FeNbO3F2 (Cmcm)

The starting structure is that of CuWO3F2 (P21/m), with Cu replaced by Fe, and W replaced by Nb.

VASP relaxed the atoms and the lattice in PBE+U, with PBE PAW potentials (O, F, Fe_pv, Nb_pv), a 520 eV cutoff, Gaussian smearing of 0.05 eV, U = 5.3 eV on Fe d and 5×4×2 k-points along the computed cell's own vectors. r2SCAN was run once at that geometry, with no U, from the same starting spins. The spins are collinear and spin–orbit coupling is left out, so no moment has an orbital part. An atom's moment is the part within a sphere round it, so the atoms' moments needn't add up to the cell's. In a test, such moments on V to Ni lay typically 0.2 to 0.4 μB from measured ordered moments. In a test, a search of spin orders like the one below ended with antiparallel spins for three in four known antiferromagnets, and with parallel ones for seven in eight ferromagnets.

Computing times, on virtual CPUs of a shared server
Method | k-points | Work | Runs | Total CPU time
PBE+U (VASP) | 5×4×2 | 1 cell of 28 atoms, relaxed | 10 | 8.4 h
r2SCAN (VASP) | 5×4×2 | 1 cell of 28 atoms, fixed geometry | 1 | 2.9 h
A total includes any relaxation, mostly from another method's geometry, and further runs for band edges, spin states, other properties or references, whose cells and meshes can differ.

A machine-learned potential finds that the relaxed structure, once disturbed, distorts and gains about 27 meV per atom or more. The PBE+U formation energy is against the pure elements, each relaxed by the same method but with no U on Fe. It includes the fitted corrections of Wang et al. (2021) that the Materials Project uses: −0.687 eV for each O, −0.462 eV for each F and −2.256 eV for each Fe. In a test on known compounds, such values lay typically 0.05 eV per atom from measured enthalpies, and over 0.18 in one case of ten. It doesn't show whether the crystal is stable against other compounds.

Property | Method and value
Net spin moment of the 28-atom cell | PBE+U gives 0.00 μB, r2SCAN gives 0.00 μB
Formation energy | PBE+U gives −2.669 eV/atom
Volume | PBE+U gives 13.61 Å³ per atom

In PBE+U the state given has antiparallel spins that cancel, and a gap at the computed k-points. Its spins started with sizes of 5 μB on Fe. The cell was doubled to hold this order. The crystal was first relaxed from a start with parallel spins, and two other patterns of signs were then tried at that geometry. The lower lay 20 meV per atom of Fe below the first state, so it was relaxed in its turn and is the one given. The first had parallel spins, with a net moment of 20.00 μB for this cell. An order that wasn't tried may lie lower. The relaxation kept the symmetry of the atoms and their starting spins. Any distortions of under 0.02 Å were then averaged out. The crystal started in the space group P21/m and ended in Cmcm. That change may belong to this one state at 0 K, and need not be seen in a sample.

The crystal is orthorhombic (Cmcm). Its 28-atom cell in extended XYZ format, in Å:
28
Lattice="-1.5388 0 5.2081 7.047 0 -0.3062 0 10.5162 0" pbc="T T T"
O -0.707 6.478 4.035
O 2.692 4.039 1.02
O 2.692 1.22 1.02
O -0.694 2.629 4.339
O 2.679 7.887 0.716
O -0.707 9.297 4.035
O 2.816 6.478 3.882
O 6.215 4.039 0.866
O 6.215 1.22 0.866
O 2.829 2.629 4.186
O 6.202 7.887 0.563
O 2.816 9.297 3.882
F 0.957 9.6 1.718
F 1.028 0.917 3.338
F 1.028 4.341 3.338
F 0.957 6.175 1.718
F 4.481 9.6 1.564
F 4.551 0.917 3.184
F 4.551 4.341 3.184
F 4.481 6.175 1.564
Fe -0.769 5.258 2.604
Fe -0.769 0 2.604
Fe 2.754 5.258 2.451
Fe 2.754 0 2.451
Nb 1.101 2.629 5.035
Nb 0.883 7.887 0.02
Nb 4.625 2.629 4.882
Nb 4.407 7.887 -0.134

Spin moments in μB, in the same order of atoms:
PBE+U: 0.09 −0.09 0.09 0.00 0.00 −0.09 −0.09 0.09 −0.09 0.00 0.00 0.09 0.00 0.00 0.00 0.00 0.00 0.00 0.00 0.00 4.36 −4.36 −4.36 4.36 0.00 0.00 0.00 0.00
r2SCAN: 0.12 −0.12 0.12 0.00 0.00 −0.12 −0.12 0.12 −0.12 0.00 0.00 0.12 0.00 0.00 0.00 0.00 0.00 0.00 0.00 0.00 4.19 −4.19 −4.19 4.19 0.00 0.00 0.00 0.00